Relaxed structures: AuSi4P2

In AuSi4P2, every P atom was replaced by As or Sb. Each began in the structure of AuSi4P2, and the atoms and the lattice relaxed within its symmetry.

AuSi4As2 (C2/m), unstable to distortion according to a learned potential, relaxed in PBEsol:
{"group": "C2/m", "cell": {"a": 13.386, "b": 3.513, "c": 6.091, "beta": 113.36}, "sites": [["As", "4i", 0.1889, 0.5, 0.6736], ["Au", "2a", 0, 0, 0], ["Si", "4i", 0.0694, 0, 0.6898], ["Si", "4i", 0.1407, 0.5, 0.238]]}

AuSi4As2 (C2/m), unstable to distortion according to a learned potential, relaxed in HSE06:
{"group": "C2/m", "cell": {"a": 13.348, "b": 3.532, "c": 6.132, "beta": 112.53}, "sites": [["As", "4i", 0.1855, 0.5, 0.6654], ["Au", "2a", 0, 0, 0], ["Si", "4i", 0.0684, 0, 0.6873], ["Si", "4i", 0.1405, 0.5, 0.2378]]}

AuSi4Sb2 (C2/m), relaxed in PBEsol:
{"group": "C2/m", "cell": {"a": 13.847, "b": 3.747, "c": 6.258, "beta": 114.42}, "sites": [["Au", "2a", 0, 0, 0], ["Sb", "4i", 0.1925, 0.5, 0.6864], ["Si", "4i", 0.0623, 0, 0.6932], ["Si", "4i", 0.1312, 0.5, 0.2197]]}

AuSi4Sb2 (C2/m), relaxed in HSE06:
{"group": "C2/m", "cell": {"a": 13.779, "b": 3.776, "c": 6.299, "beta": 113.59}, "sites": [["Au", "2a", 0, 0, 0], ["Sb", "4i", 0.1893, 0.5, 0.6793], ["Si", "4i", 0.0615, 0, 0.691], ["Si", "4i", 0.1314, 0.5, 0.2206]]}

AuSi4As2 (C2/m), held on the lattice of AuSi4P2, relaxed in r2SCAN:
{"group": "C2/m", "cell": {"a": 13.104, "b": 3.41, "c": 6.047, "beta": 112.34}, "sites": [["As", "4i", 0.1887, 0.5, 0.6698], ["Au", "2a", 0, 0, 0], ["Si", "4i", 0.0682, 0, 0.6871], ["Si", "4i", 0.1431, 0.5, 0.239]]}

AuSi4As2 (C2/m), held on the lattice of AuSi4P2, relaxed in PBEsol:
{"group": "C2/m", "cell": {"a": 13.086, "b": 3.363, "c": 5.996, "beta": 112.84}, "sites": [["As", "4i", 0.1931, 0.5, 0.68], ["Au", "2a", 0, 0, 0], ["Si", "4i", 0.0688, 0, 0.689], ["Si", "4i", 0.1435, 0.5, 0.2425]]}

AuSi4As2 (C2/m), held on the lattice of AuSi4P2, relaxed in HSE06:
{"group": "C2/m", "cell": {"a": 13.056, "b": 3.383, "c": 6.038, "beta": 111.97}, "sites": [["As", "4i", 0.1892, 0.5, 0.6688], ["Au", "2a", 0, 0, 0], ["Si", "4i", 0.0678, 0, 0.6866], ["Si", "4i", 0.1438, 0.5, 0.2391]]}
